Li6AsPO8 (P23)

This crystal was built from Ag3PO4 (P-43n) by replacing 50% of the P by As in an ordered pattern, then replacing Ag by Li.

Structure relaxed by r2SCAN in the program VASP. Relaxed separately: PBEsol (VASP) and the machine-learned potential SevenNet-l3i5.

Computing times, on virtual CPUs of a shared server
Method | k-points | One run
r2SCAN (VASP) | 5×5×5 | 3.1 min on 1 CPU
PBEsol (VASP) | 5×5×5 | 56 s on 1 CPU
rSCAN (VASP) | 5×5×5 | 3.8 min on 1 CPU
SevenNet-l3i5 | n/a | 1.6 s on 1 CPU
One run is the wall time to compute the 16-atom cell from scratch, at fixed geometry with those k-points, plus any analysis of its bands, orbitals and charges, which differs between methods.

The formation energy's elemental references include orthorhombic P.

The crystal is cubic (P23). Its primitive cell in POSCAR format:
Li6AsPO8
1.0
5.3968 0 0
0 5.3968 0
0 0 5.3968
O As P Li
8 1 1 6
Direct
0.8343 0.8343 0.8343
0.6814 0.3186 0.6814
0.3186 0.6814 0.6814
0.6814 0.6814 0.3186
0.3186 0.3186 0.3186
0.1657 0.1657 0.8343
0.1657 0.8343 0.1657
0.8343 0.1657 0.1657
0.5 0.5 0.5
0 0 0
0 0.5 0.2411
0 0.5 0.7589
0.7589 0 0.5
0.5 0.2411 0
0.2411 0 0.5
0.5 0.7589 0

Li has 4 O at 2.02 to 2.05 Å; As has 4 O at 1.70 Å; P has 4 O at 1.55 Å.

Property | Method and value
Band gap (eV) | r2SCAN gives 5.39, PBEsol gives 4.41
Formation energy (eV/atom) | r2SCAN gives −2.269, PBEsol gives −2.123, SevenNet-l3i5 gives −2.048
Volume per atom (Å³) | r2SCAN gives 9.82, PBEsol gives 9.89, SevenNet-l3i5 gives 10.35
Bulk modulus (GPa) | SevenNet-l3i5 gives 63
Harmonic-mean electron mass (m_e) | r2SCAN gives 0.676, PBEsol gives 0.621
Harmonic-mean hole mass (m_e) | r2SCAN gives 1.95, PBEsol gives 1.91

In r2SCAN the gap is direct; the valence edge is mainly O p; the conduction edge is mainly O s and O p.

At 0 K, SevenNet-l3i5 finds no imaginary vibration at the zone centre.